Relaxed structures: GeSiO4

In GeSiO4, every Ge atom was replaced by Ti, Zr or Sn. Each began in the structure of GeSiO4, and the atoms and the lattice relaxed within its symmetry.

TiSiO4 (P321), relaxed in LDA (VASP):
{"group": "P321", "cell": {"a": 5.264, "c": 9.213}, "sites": [["O", "2d", "1/3", "2/3", 0.2325], ["O", "3e", 0, 0.4995, 0], ["O", "3f", 0, 0.6298, 0.5], ["Si", "2d", "1/3", "2/3", 0.057], ["Ti", "2d", "1/3", "2/3", 0.4272]]}

ZrSiO4 (P321), unstable to distortion according to a learned potential, relaxed in PBEsol (GPAW) (doubtful):
{"group": "P321", "cell": {"a": 5.353, "c": 9.907}, "sites": [["O", "2d", "1/3", "2/3", 0.2179], ["O", "3e", 0, 0.4982, 0], ["O", "3f", 0, 0.6508, 0.5], ["Si", "2d", "1/3", "2/3", 0.0534], ["Zr", "2d", "1/3", "2/3", 0.4153]]}

ZrSiO4 (P321), unstable to distortion according to a learned potential, relaxed in LDA (VASP):
{"group": "P321", "cell": {"a": 5.291, "c": 9.887}, "sites": [["O", "2d", "1/3", "2/3", 0.2164], ["O", "3e", 0, 0.4992, 0], ["O", "3f", 0, 0.658, 0.5], ["Si", "2d", "1/3", "2/3", 0.0532], ["Zr", "2d", "1/3", "2/3", 0.4141]]}

SnSiO4 (P321), unstable to distortion according to a learned potential, relaxed in LDA (VASP):
{"group": "P321", "cell": {"a": 5.276, "c": 9.541}, "sites": [["O", "2d", "1/3", "2/3", 0.2233], ["O", "3e", 0, 0.4988, 0], ["O", "3f", 0, 0.6798, 0.5], ["Si", "2d", "1/3", "2/3", 0.0552], ["Sn", "2d", "1/3", "2/3", 0.4227]]}

SnSiO4 (P321), held on the lattice of GeSiO4, relaxed in LDA (VASP):
{"group": "P321", "cell": {"a": 5.069, "c": 8.934}, "sites": [["O", "2d", "1/3", "2/3", 0.2263], ["O", "3e", 0, 0.404, 0], ["O", "3f", 0, 0.7137, 0.5], ["Si", "2d", "1/3", "2/3", 0.051], ["Sn", "2d", "1/3", "2/3", 0.4323]]}
